Relaxed structures: HgZnTe2

Biaxial strain was applied to HgZnTe2 in the (11-20) plane. Positive strain is tensile. Indices refer to the conventional cell of the ordered crystal (R3m). On the cubic axes of the simpler crystal in which Zn and Hg aren't told apart, (11-20) is of the type {110}. The atoms and the rest of the lattice relaxed, so that the only stress is the imposed one.

HgZnTe2 (R3m), relaxed in PBE+D4 (CP2K):
{"group": "R3m", "cell": {"a": 4.48, "c": 22.093}, "sites": [["Hg", "3a", 0, 0, 0.0023], ["Te", "3a", 0, 0, 0.1301], ["Te", "3a", 0, 0, 0.6187], ["Zn", "3a", 0, 0, 0.4989]]}

HgZnTe2 (R3m), +1.2% biaxial strain in the (11-20) plane, relaxed in PBE (VASP):
{"group": "Cm", "cell": {"a": 7.951, "b": 4.494, "c": 7.969, "beta": 109.43}, "sites": [["Hg", "2a", 0.4996, 0.5, 0.006], ["Te", "2a", 0.1198, 0.5, 0.8569], ["Te", "2a", 0.1309, 0, 0.3884], ["Zn", "2a", 0.4996, 0, 0.4987]]}

HgZnTe2 (R3m), +2.4% biaxial strain in the (11-20) plane, relaxed in PBE (VASP):
{"group": "Cm", "cell": {"a": 8.046, "b": 4.457, "c": 8.063, "beta": 109.43}, "sites": [["Hg", "2a", 0.498, 0.5, 0.0066], ["Te", "2a", 0.1205, 0.5, 0.8564], ["Te", "2a", 0.1314, 0, 0.3873], ["Zn", "2a", 0, 0.5, 0.4997]]}

HgZnTe2 (R3m), +3.6% biaxial strain in the (11-20) plane, relaxed in PBE (VASP):
{"group": "Cm", "cell": {"a": 8.14, "b": 4.423, "c": 8.158, "beta": 109.43}, "sites": [["Hg", "2a", 0.4965, 0.5, 0.007], ["Te", "2a", 0.1212, 0.5, 0.856], ["Te", "2a", 0.1317, 0, 0.3864], ["Zn", "2a", 0.0006, 0.5, 0.5006]]}

HgZnTe2 (R3m), +3.6% biaxial strain in the (11-20) plane, relaxed in PBE+D4 (CP2K):
{"group": "Cm", "cell": {"a": 8.039, "b": 4.352, "c": 8.087, "beta": 109.35}, "sites": [["Hg", "2a", 0.004, 0, 0.9905], ["Te", "2a", 0.3664, 0.5, 0.6133], ["Te", "2a", 0.3794, 0, 0.146], ["Zn", "2a", 0.0002, 0.5, 0.5001]]}

HgZnTe2 (R3m), +3.6% biaxial strain in the (11-20) plane, other dimensions held, relaxed in PBE (VASP):
{"group": "Cm", "cell": {"a": 8.14, "b": 4.536, "c": 8.158, "beta": 109.43}, "sites": [["Hg", "2a", 0.0014, 0, 0.995], ["Te", "2a", 0.3697, 0.5, 0.6128], ["Te", "2a", 0.3795, 0, 0.1425], ["Zn", "2a", 0.4994, 0, 0.4997]]}
